Relaxed structures: NbC

Films of NbC with (001) faces were cut to different thicknesses. Each has the bulk's composition, and bare surfaces. The in-plane lattice was held at the bulk's, and all atoms relaxed.

The (001) surface of NbC (Fm-3m), 13.3 Å film, relaxed in PBEsol (Quantum ESPRESSO):
12
Lattice="3.1447 0 0 0 3.1447 0 0 0 24.1102" pbc="T T F"
C 1.572 1.572 6.448
Nb 0 0 6.628
C 0 0 8.691
Nb 1.572 1.572 8.753
Nb 0 0 10.916
C 1.572 1.572 10.968
C 0 0 13.142
Nb 1.572 1.572 13.194
Nb 0 0 15.357
C 1.572 1.572 15.419
Nb 1.572 1.572 17.482
C 0 0 17.662
